Orthorhombic Cu3Au5 from first principles

Cu3Au5 was derived from Al (P63/mmc) by replacing Al by Cu, then replacing 62.5% of the Cu by Au in an ordered pattern.

Structure relaxed by r2SCAN in the program VASP. Relaxed separately: PBEsol (VASP) and the machine-learned potential PET-MAD-S 1.6.

Computing times, on virtual CPUs of a shared AMD EPYC server
Method | k-points | One run
r2SCAN (VASP) | 10×9×9 | not given
r2SCAN (GPAW) | 10×9×9 | 6.6 min on 8 CPUs
PBEsol (VASP) | 10×9×9 | not given
PET-MAD-S 1.6 | n/a | under 1 s on 1 CPU
One run is the wall time to compute the 8-atom cell from scratch, at fixed geometry with those k-points, plus any analysis of its bands, orbitals and charges, which differs between methods.

The density of states is a broadened average over interpolated bands, and can be 20% or more from the value at the Fermi level itself.

The crystal is orthorhombic (Amm2). Its primitive cell in fractional coordinates:
a, b, c = 4.583, 5.725, 5.516 Å; α, β, γ = 121.26°, 90°, 90°
Au 0.25 0.1514 0.3079
Au 0.25 0.1595 0.8189
Au 0.25 0.6565 0.3079
Au 0.75 0.3543 0.69
Au 0.75 0.8357 0.69
Cu 0.25 0.6582 0.8164
Cu 0.75 0.342 0.184
Cu 0.75 0.8424 0.1848

At 0 K, PET-MAD-S 1.6 finds no imaginary vibration in a supercell of 64 atoms.

Property | r2SCAN | PBEsol | PET-MAD-S 1.6
Formation energy (eV/atom) | −0.017 | −0.018 | 0.006
Volume per atom (Å³) | 15.47 | 15.04 | 15.58
Bulk modulus (GPa) | n/a | n/a | 132
Density of states within 0.4 eV of E_F (states/eV per atom) | 0.29 | 0.30 | n/a

It has no band gap in r2SCAN. The force field EAM disagrees on the bulk modulus, giving 216 GPa.